Computed properties of HfMoO4 (Pc)

HfMoO4 was built from HfWO4 (Pc; itself made from HfO2 by substitution) by replacing W by Mo.

PBEsol: plane-wave DFT (VASP), gave the structure
MACE-MPA-0: machine-learned potential, relaxed for itself

Computing times, on virtual CPUs of a shared server
Method | k-points | One run
PBEsol (VASP) | 7×7×7 | not given
MS2 (GPAW) | 7×7×7 | 11 min on 8 CPUs
MACE-MPA-0 | n/a | under 1 s on 1 CPU
One run is the wall time to compute the 12-atom cell from scratch, at fixed geometry with those k-points, plus any analysis of its bands, orbitals and charges, which differs between methods.

The density of states is a broadened average over interpolated bands, and can be 20% or more from the value at the Fermi level itself.

data_HfMoO4
_symmetry_space_group_name_H-M 'Pc'
_symmetry_Int_Tables_number 7
_cell_length_a 4.992
_cell_length_b 5.042
_cell_length_c 5.236
_cell_angle_alpha 90
_cell_angle_beta 101.78
_cell_angle_gamma 90
loop_
_atom_site_label
_atom_site_fract_x
_atom_site_fract_y
_atom_site_fract_z
O1 0.4422 0.5057 0.49
O2 0.5677 0.0039 0.0161
O3 0.0578 0.0768 0.3471
O4 0.9212 0.5758 0.1399
Hf1 0.2879 0.1991 0.708
Mo1 0.7231 0.2979 0.2989

Method | Formation energy (eV/atom) | Volume per atom (Å³) | Bulk modulus (GPa) | Density of states within 0.4 eV of E_F (states/eV per atom)
PBEsol | −2.697 | 10.75 | n/a | 0.39
MACE-MPA-0 | n/a | 11.64 | 212 | n/a

It has no band gap in PBEsol, and the states at the Fermi level are mainly Mo d.

At 0 K, MACE-MPA-0 finds no imaginary vibration at the zone centre.